Computed properties of Al3BNP3 (Amm2)

This crystal was derived from Ga3BNP3 (Amm2; itself made from GaP by substitution) by replacing Ga by Al.

We optimised the atoms and lattice with plane-wave PBEsol in VASP, keeping the symmetry. For comparison we relaxed it with the machine-learned potential MACE-MPA-0.

Computing times, on virtual CPUs of a shared server
Method | k-points | One run
PBEsol (VASP) | 7×4×4 | 41 s on 1 CPU
HSE06 (VASP) | 4×2×2 | 94 s on 1 CPU
MACE-MPA-0 | n/a | under 1 s on 1 CPU
One run is the wall time to compute the 8-atom cell from scratch, at fixed geometry with those k-points, plus any analysis of its bands, orbitals and charges, which differs between methods.

The formation energy's elemental references include orthorhombic P.

{"space_group": "Amm2 (No. 38)", "abc_angstrom": [3.452, 7.104, 10.053], "angles": [90, 90, 90], "sites": [["B", "2b", 0.5, 0, 0.502], ["N", "2a", 0, 0, 0.8758], ["P", "4e", 0.5, 0.2718, 0.112], ["P", "2a", 0, 0, 0.393], ["Al", "4d", 0, 0.2796, 0.2648], ["Al", "2b", 0.5, 0, 0.9754]]}

B has 4 P at 1.96 to 2.04 Å.

Method | Formation energy (eV/atom) | Volume per atom (Å³) | Bulk modulus (GPa)
PBEsol | −0.580 | 15.41 | 119
MACE-MPA-0 | −0.598 | 15.46 | 101

It has no band gap in PBEsol.

At 0 K, PBEsol finds no imaginary vibration at the zone centre.